Tetragonal Ca4Cr3O10 from first principles

The starting structure is that of Sr4V3O10 (I4/mmm), with V replaced by Cr, and Sr replaced by Ca.

Method
VASP relaxed the atoms and the lattice in PBE+U, with PBE PAW potentials (O, Ca_pv, Cr_pv), a 520 eV cutoff, Gaussian smearing of 0.05 eV, U = 3.7 eV on Cr d and 6×6×6 k-points along the computed cell's own vectors. r2SCAN was run once at that geometry, with no U, from the same starting spins. Its potential for Cr has the 3p shell in the core. The spins are collinear and spin–orbit coupling is left out, so no moment has an orbital part. An atom's moment is the part within a sphere round it, so the atoms' moments needn't add up to the cell's. In a test, such moments on V to Ni lay typically 0.2 to 0.4 μB from measured ordered moments. In a test, a search of spin orders like the one below ended with antiparallel spins for three in four known antiferromagnets, and with parallel ones for seven in eight ferromagnets.

Computing times, on virtual CPUs of a shared Intel Xeon server
Method | k-points | Work | Runs | Total CPU time
PBE+U (VASP) | 6×6×6 | 1 cell of 17 atoms, relaxed | 9 | 16 h
r2SCAN (VASP) | 6×6×6 | 1 cell of 17 atoms, fixed geometry | 1 | 95 min
A total includes any relaxation, mostly from another method's geometry, and further runs for band edges, spin states, other properties or references, whose cells and meshes can differ.

A machine-learned potential finds that the relaxed structure, once disturbed, distorts and gains about 20 meV per atom or more. In a metal, r2SCAN tends to overstate moments. The PBE+U formation energy is against the pure elements, each relaxed by the same method but with no U on Cr. It includes the fitted corrections of Wang et al. (2021) that the Materials Project uses: −0.687 eV for each O and −1.999 eV for each Cr. In a test on known compounds, such values lay typically 0.05 eV per atom from measured enthalpies, and over 0.18 in one case of ten. It doesn't show whether the crystal is stable against other compounds.

Structure
The crystal is tetragonal (I4/mmm). Its 17-atom cell in extended XYZ format, in Å:
17
Lattice="0 -3.8552 0 -3.8552 0 0 1.9276 -1.9276 -13.2307" pbc="T T T"
O 0 -3.855 -5.651
O -1.928 -1.928 -7.58
O 0 -1.928 -3.678
O -1.928 -3.855 -3.678
O -1.928 -3.855 -9.552
O 0 -1.928 -9.552
O 0 -3.855 -1.807
O -1.928 0 0
O -1.928 -1.928 -11.424
O 0 -1.928 0
Ca 0 -3.855 -7.913
Ca -1.928 -1.928 -5.317
Ca 0 -3.855 -11.39
Ca -1.928 -1.928 -1.841
Cr 0 -3.855 -3.763
Cr -1.928 -1.928 -9.468
Cr 0 0 0

Spin moments in μB, in the same order of atoms:
PBE+U: −0.07 −0.07 −0.04 −0.04 −0.04 −0.04 −0.16 0.01 −0.16 0.01 0.00 0.00 0.00 0.00 2.36 2.36 1.78
r2SCAN: −0.01 −0.01 0.01 0.01 0.01 0.01 −0.12 0.05 −0.12 0.05 0.00 0.00 0.00 0.00 2.14 2.14 1.67

Results
Net spin moment of the 17-atom cell: PBE+U gives 6.00 μB, r2SCAN gives 6.00 μB
Formation energy: PBE+U gives −2.636 eV/atom
Volume: PBE+U gives 11.57 Å³ per atom

In PBE+U the state given has parallel spins, and no gap or one of under 0.1 eV. Its spins started with sizes of 4 μB on Cr. The crystal was first relaxed from a start with parallel spins, and two other patterns of signs were then tried at that geometry. The first state is the one given. The nearest other had antiparallel spins that don't cancel, with a net moment of 1.24 μB for this cell, and lay 41 meV per atom of Cr above it. An order that wasn't tried may lie lower. The relaxation kept the symmetry of the atoms and their starting spins. Any distortions of under 0.02 Å were then averaged out.